Sr6Ir3Zn2Cd (Cm)

Sr6Ir3Zn2Cd was modelled from Sr2IrZn (R3m) by replacing 33.3% of the Zn by Cd in an ordered pattern.

We optimised the atoms and lattice with plane-wave PBEsol in our DFT code, keeping the symmetry. For comparison we relaxed it with the hybrid HSE06 (our DFT code), the machine-learned potential MACE-MPA-0 and r2SCAN (our DFT code).

Computing times, on virtual CPUs of a shared AMD EPYC server
Method | k-points | One run
PBEsol (our DFT code) | 5×5×4 | 2.1 min on 1 CPU
r2SCAN (our DFT code) | 5×5×4 | 2.6 min on 1 CPU
SCAN+rVV10 (VASP) | 5×5×4 | not given
HSE06 (our DFT code) | 5×5×4 | 1.7 min on 8 CPUs
HISS (our DFT code) | 5×5×4 | 2.5 min on 8 CPUs
MACE-MPA-0 | n/a | under 1 s on 1 CPU
One run is the wall time to compute the 12-atom cell from scratch, at fixed geometry with those k-points, plus any analysis of its bands, orbitals and charges, which differs between methods.

HSE06 tends to make a metal's bands too wide and its moments too large, so a GGA is often nearer to measurement. The density of states is a broadened average over interpolated bands, and can be 20% or more from the value at the Fermi level itself.

Monoclinic, Cm (No. 8), with a = 7.641 Å, b = 13.219 Å, c = 8.144 Å, β = 108.5°
Cd 2a (0.250, 0, 0.750)
Zn 4b (0.250, 1/3, 0.751)
Sr 2a (0.996, 0, 0.001), 4b (0.004, 0.3306, 0.000), 4b (0.336, 0.1699, 0.502), 2a (0.827, 0, 0.502)
Ir 4b (0.077, 0.1739, 0.752), 2a (0.598, 0, 0.752)

Property | PBEsol | HSE06 | MACE-MPA-0 | r2SCAN
Formation energy (eV/atom) | −0.211 | −0.248 | −0.263 | −0.298
Volume per atom (Å³) | 32.52 | 34.23 | 34.04 | 33.81
Bulk modulus (GPa) | 25 | n/a | 23 | 26
Density of states within 0.4 eV of E_F (states/eV per atom) | 0.59 | 0.51 | n/a | 0.57
Shear modulus (GPa) | 9 | n/a | 11 | 9
Debye temperature from elasticity (K) | 133 | n/a | 145 | 135

It has no band gap in PBEsol. It has none in HSE06 or HISS either.

At 0 K, PBEsol finds no imaginary vibration at the zone centre.